Relaxed structures: SiN2

In SiN2, a fraction x of the Si atoms was replaced by Ge. Every composition used one cell of 24 atoms with 8 of these sites, and the atoms and the lattice relaxed.

SiN2 (Pa-3), relaxed in HSE06 (VASP):
{"group": "Pa-3", "cell": {"a": 4.419}, "sites": [["N", "8c", 0.095, 0.595, 0.905], ["Si", "4a", 0, 0, 0]]}

Si5Ge3N16 (P-1), relaxed in PBEsol (GPAW):
{"group": "P-1", "cell": {"a": 6.411, "b": 6.414, "c": 6.415, "alpha": 60.05, "beta": 60.05, "gamma": 60.05}, "sites": [["Ge", "1c", 0, 0.5, 0], ["Ge", "1f", 0.5, 0, 0.5], ["Ge", "1g", 0, 0.5, 0.5], ["N", "2i", 0.1126, 0.8068, 0.7908], ["N", "2i", 0.1994, 0.1978, 0.386], ["N", "2i", 0.2092, 0.7092, 0.1918], ["N", "2i", 0.2161, 0.3861, 0.6993], ["N", "2i", 0.2915, 0.1118, 0.8076], ["N", "2i", 0.2968, 0.7976, 0.2961], ["N", "2i", 0.3068, 0.29, 0.1116], ["N", "2i", 0.3896, 0.6927, 0.7086], ["Si", "1a", 0, 0, 0], ["Si", "1b", 0, 0, 0.5], ["Si", "1d", 0.5, 0, 0], ["Si", "1e", 0.5, 0.5, 0], ["Si", "1h", 0.5, 0.5, 0.5]]}

Si5Ge3N16 (P-1), relaxed in r2SCAN (VASP):
{"group": "P-1", "cell": {"a": 6.4, "b": 6.404, "c": 6.404, "alpha": 60.07, "beta": 60.07, "gamma": 60.06}, "sites": [["Ge", "1c", 0, 0.5, 0], ["Ge", "1f", 0.5, 0, 0.5], ["Ge", "1g", 0, 0.5, 0.5], ["N", "2i", 0.1106, 0.8073, 0.7916], ["N", "2i", 0.1989, 0.1972, 0.388], ["N", "2i", 0.2085, 0.7084, 0.1912], ["N", "2i", 0.2152, 0.3882, 0.6987], ["N", "2i", 0.2922, 0.11, 0.8081], ["N", "2i", 0.2975, 0.7983, 0.2967], ["N", "2i", 0.3073, 0.2906, 0.1098], ["N", "2i", 0.3917, 0.6922, 0.7078], ["Si", "1a", 0, 0, 0], ["Si", "1b", 0, 0, 0.5], ["Si", "1d", 0.5, 0, 0], ["Si", "1e", 0.5, 0.5, 0], ["Si", "1h", 0.5, 0.5, 0.5]]}

SiGeN4 (P21/c), relaxed in HSE06 (VASP):
{"group": "P2_1/c", "cell": {"a": 4.535, "b": 4.537, "c": 4.534, "beta": 90.13}, "sites": [["Ge", "2d", 0.5, 0, 0.5], ["N", "4e", 0.0827, 0.0984, 0.5976], ["N", "4e", 0.3985, 0.5856, 0.5865], ["Si", "2a", 0, 0, 0]]}

SiGeN4 (P21/c), relaxed in PBEsol (GPAW):
{"group": "P2_1/c", "cell": {"a": 4.564, "b": 4.567, "c": 4.565, "beta": 90.07}, "sites": [["Ge", "2d", 0.5, 0, 0.5], ["N", "4e", 0.0815, 0.0981, 0.5973], ["N", "4e", 0.3986, 0.5845, 0.5854], ["Si", "2a", 0, 0, 0]]}

SiGeN4 (P21/c), relaxed in r2SCAN (VASP):
{"group": "P2_1/c", "cell": {"a": 4.558, "b": 4.56, "c": 4.558, "beta": 90.11}, "sites": [["Ge", "2d", 0.5, 0, 0.5], ["N", "4e", 0.083, 0.0994, 0.5986], ["N", "4e", 0.3975, 0.5859, 0.5868], ["Si", "2a", 0, 0, 0]]}

SiGe7N16 (R-3), relaxed in PBEsol (GPAW):
{"group": "R-3", "cell": {"a": 6.585, "c": 16.13}, "sites": [["Ge", "3a", 0, 0, 0], ["Ge", "9d", 0, 0.5, 0.5], ["Ge", "9e", 0, 0.5, 0], ["N", "6c", 0, 0, 0.2054], ["N", "6c", 0, 0, 0.2939], ["N", "18f", 0.0483, 0.2651, 0.5662], ["N", "18f", 0.0487, 0.2754, 0.0686], ["Si", "3b", 0, 0, 0.5]]}

GeN2 (Pa-3), relaxed in HSE06 (VASP):
{"group": "Pa-3", "cell": {"a": 4.656}, "sites": [["Ge", "4a", 0, 0, 0], ["N", "8c", 0.0894, 0.5894, 0.9106]]}
